Relaxed structures: Cu2GaAlO4

In Cu2GaAlO4, every Ga atom was replaced by Sc or In. Each began in the structure of Cu2GaAlO4, and the atoms and the lattice relaxed within its symmetry.

Cu2InAlO4 (P-3m1), held on the lattice of Cu2GaAlO4, relaxed in PBE (VASP):
{"group": "P-3m1", "cell": {"a": 2.951, "c": 11.503}, "sites": [["Al", "1a", 0, 0, 0], ["Cu", "2d", "1/3", "2/3", 0.2367], ["In", "1b", 0, 0, 0.5], ["O", "2d", "1/3", "2/3", 0.0785], ["O", "2d", "1/3", "2/3", 0.3938]]}
